Crystal record: KHBr2 (P63/mmc)

The starting structure is a calculated one from the Alexandria database (agm005594644).

How was it computed?
HSE06: hybrid DFT (our DFT code), gave the structure
r2SCAN: meta-GGA DFT (our DFT code), relaxed for itself
MACE-MPA-0+D3(BJ): machine-learned potential, relaxed for itself
r2SCAN+rVV10: meta-GGA DFT (our DFT code), relaxed for itself

Computing times, on virtual CPUs of a shared Intel Xeon server
Method | k-points | One run
HSE06 (our DFT code) | 6×6×2 | 59 s on 2 CPUs
HSE06 (VASP) | 6×6×2 | not given
r2SCAN (our DFT code) | 6×6×2 | 40 s on 1 CPU
r2SCAN+rVV10 (our DFT code) | 6×6×2 | 17 s on 1 CPU
HSEsol (VASP) | 3×3×1 | not given
MACE-MPA-0+D3(BJ) | n/a | under 1 s on 1 CPU
One run is the wall time to compute the 8-atom cell from scratch, at fixed geometry with those k-points, plus any analysis of its bands, orbitals and charges, which differs between methods.

The formation energy's elemental references include the Br2 molecule.

What does the calculation predict?
Property | HSE06 | r2SCAN | MACE-MPA-0+D3(BJ) | r2SCAN+rVV10
Band gap (eV) | 5.60 | 5.24 | n/a | 5.18
Formation energy (eV/atom) | −1.120 | −1.203 | −1.235 | −1.240
Volume per atom (Å³) | 37.37 | 36.38 | 35.35 | 35.12
Harmonic-mean electron mass (m_e) | n/a | 0.437 | n/a | 0.425
Harmonic-mean hole mass (m_e) | n/a | 1.52 | n/a | 1.42
Highest TO phonon at Γ (cm⁻¹) | n/a | n/a | 1842 | n/a

In HSE06 the gap is direct; the valence edge is mainly Br p; the conduction edge is mainly Br s and K s.

What is known of its stability?
At 0 K, PBEsol in our DFT code finds no imaginary vibration at the zone centre, though MACE-MPA-0+D3(BJ) finds almost no stiffness against one strain.

Where are the atoms?
{"space_group": "P63/mmc (No. 194)", "abc_angstrom": [5.178, 5.178, 12.876], "angles": [90, 90, 120], "sites": [["H", "2c", 0.3333, 0.6667, 0.25], ["K", "2a", 0, 0, 0], ["Br", "4f", 0.3333, 0.6667, 0.1183]]}

K has 6 Br at 3.36 Å.